Relaxed structures: CaCuZnAl

One point defect at a time was put into CaCuZnAl: Ca vacancy; Cu vacancy; Zn vacancy. The perfect cell has 32 atoms. Its lattice was held, and the atoms relaxed.

CaCuZnAl (R3m), relaxed in PBEsol:
{"group": "R3m", "cell": {"a": 4.239, "c": 15.098}, "sites": [["Al", "3a", 0, 0, 0.5167], ["Ca", "3a", 0, 0, 0.0002], ["Cu", "3a", 0, 0, 0.192], ["Zn", "3a", 0, 0, 0.8006]]}

A neutral Ca vacancy in CaCuZnAl (R3m), 32-atom cell, relaxed in r2SCAN:
{"group": "R3m", "cell": {"a": 8.509, "c": 30.687}, "sites": [["Al", "3a", 0, 0, 0.246], ["Al", "3a", 0, 0, 0.741], ["Al", "9b", 0.0012, 0.5006, 0.2411], ["Al", "9b", 0.1685, 0.3371, 0.078], ["Ca", "3a", 0, 0, 0.4995], ["Ca", "9b", 0.1674, 0.3347, 0.3339], ["Ca", "9b", 0.1681, 0.3362, 0.8335], ["Cu", "3a", 0, 0, 0.4017], ["Cu", "3a", 0, 0, 0.9091], ["Cu", "9b", 0.0002, 0.5001, 0.9054], ["Cu", "9b", 0.0027, 0.5013, 0.4066], ["Zn", "3a", 0, 0, 0.0767], ["Zn", "3a", 0, 0, 0.5993], ["Zn", "9b", 0.0042, 0.5021, 0.598], ["Zn", "9b", 0.1672, 0.3344, 0.4331]]}

A neutral Ca vacancy in CaCuZnAl (R3m), 32-atom cell, relaxed in PBEsol:
{"group": "R3m", "cell": {"a": 8.477, "c": 30.195}, "sites": [["Al", "3a", 0, 0, 0.2466], ["Al", "3a", 0, 0, 0.741], ["Al", "9b", 0.0009, 0.5004, 0.2401], ["Al", "9b", 0.1685, 0.337, 0.0766], ["Ca", "3a", 0, 0, 0.4995], ["Ca", "9b", 0.1676, 0.3352, 0.3338], ["Ca", "9b", 0.1697, 0.3393, 0.8336], ["Cu", "3a", 0, 0, 0.4015], ["Cu", "3a", 0, 0, 0.9091], ["Cu", "9b", 0.0003, 0.5002, 0.9048], ["Cu", "9b", 0.0027, 0.5014, 0.4057], ["Zn", "3a", 0, 0, 0.0802], ["Zn", "3a", 0, 0, 0.5998], ["Zn", "9b", 0.0053, 0.5027, 0.5994], ["Zn", "9b", 0.1672, 0.3344, 0.4341]]}

A neutral Cu vacancy in CaCuZnAl (R3m), 32-atom cell, relaxed in r2SCAN:
{"group": "R3m", "cell": {"a": 8.509, "c": 30.687}, "sites": [["Al", "3a", 0, 0, 0.243], ["Al", "3a", 0, 0, 0.7415], ["Al", "9b", 0.1668, 0.3335, 0.5752], ["Al", "9b", 0.1683, 0.3366, 0.0792], ["Ca", "3a", 0, 0, 0.001], ["Ca", "3a", 0, 0, 0.494], ["Ca", "9b", 0.1668, 0.3337, 0.8331], ["Ca", "9b", 0.1694, 0.3389, 0.3328], ["Cu", "3a", 0, 0, 0.9046], ["Cu", "9b", 0.0003, 0.5002, 0.9043], ["Cu", "9b", 0.1668, 0.3337, 0.7374], ["Zn", "3a", 0, 0, 0.098], ["Zn", "3a", 0, 0, 0.596], ["Zn", "9b", 0.0004, 0.5002, 0.599], ["Zn", "9b", 0.1688, 0.3377, 0.4322]]}

A neutral Cu vacancy in CaCuZnAl (R3m), 32-atom cell, relaxed in PBEsol:
{"group": "R3m", "cell": {"a": 8.477, "c": 30.195}, "sites": [["Al", "3a", 0, 0, 0.2424], ["Al", "3a", 0, 0, 0.7407], ["Al", "9b", 0.1667, 0.3334, 0.5743], ["Al", "9b", 0.1692, 0.3384, 0.0786], ["Ca", "3a", 0, 0, 0.001], ["Ca", "3a", 0, 0, 0.4943], ["Ca", "9b", 0.1673, 0.3346, 0.8332], ["Ca", "9b", 0.1691, 0.3381, 0.333], ["Cu", "3a", 0, 0, 0.904], ["Cu", "9b", 0.0003, 0.5001, 0.9037], ["Cu", "9b", 0.167, 0.334, 0.737], ["Zn", "3a", 0, 0, 0.0986], ["Zn", "3a", 0, 0, 0.597], ["Zn", "9b", 0.0005, 0.5003, 0.6], ["Zn", "9b", 0.1694, 0.3388, 0.4335]]}

A neutral Zn vacancy in CaCuZnAl (R3m), 32-atom cell, relaxed in r2SCAN:
{"group": "R3m", "cell": {"a": 8.509, "c": 30.687}, "sites": [["Al", "3a", 0, 0, 0.2435], ["Al", "3a", 0, 0, 0.744], ["Al", "9b", 0.0081, 0.5041, 0.7435], ["Al", "9b", 0.1667, 0.3334, 0.5748], ["Ca", "3a", 0, 0, 0.0054], ["Ca", "3a", 0, 0, 0.4985], ["Ca", "9b", 0.0006, 0.5003, 0.9998], ["Ca", "9b", 0.1672, 0.3345, 0.8321], ["Cu", "3a", 0, 0, 0.4042], ["Cu", "3a", 0, 0, 0.9064], ["Cu", "9b", 0.0004, 0.5002, 0.9038], ["Cu", "9b", 0.0045, 0.5022, 0.4035], ["Zn", "3a", 0, 0, 0.5978], ["Zn", "9b", 0.0016, 0.5008, 0.5985], ["Zn", "9b", 0.0019, 0.501, 0.0981]]}

A neutral Zn vacancy in CaCuZnAl (R3m), 32-atom cell, relaxed in PBEsol:
{"group": "R3m", "cell": {"a": 8.477, "c": 30.195}, "sites": [["Al", "3a", 0, 0, 0.2439], ["Al", "3a", 0, 0, 0.7442], ["Al", "9b", 0.0092, 0.5046, 0.2435], ["Al", "9b", 0.1667, 0.3334, 0.0739], ["Ca", "3a", 0, 0, 0.5051], ["Ca", "3a", 0, 0, 0.9986], ["Ca", "9b", 0.0009, 0.5004, 0.5], ["Ca", "9b", 0.1684, 0.3368, 0.3321], ["Cu", "3a", 0, 0, 0.4057], ["Cu", "3a", 0, 0, 0.9038], ["Cu", "9b", 0.0006, 0.5003, 0.4032], ["Cu", "9b", 0.0049, 0.5024, 0.9028], ["Zn", "3a", 0, 0, 0.0988], ["Zn", "9b", 0.0021, 0.5011, 0.5992], ["Zn", "9b", 0.0024, 0.5012, 0.0995]]}
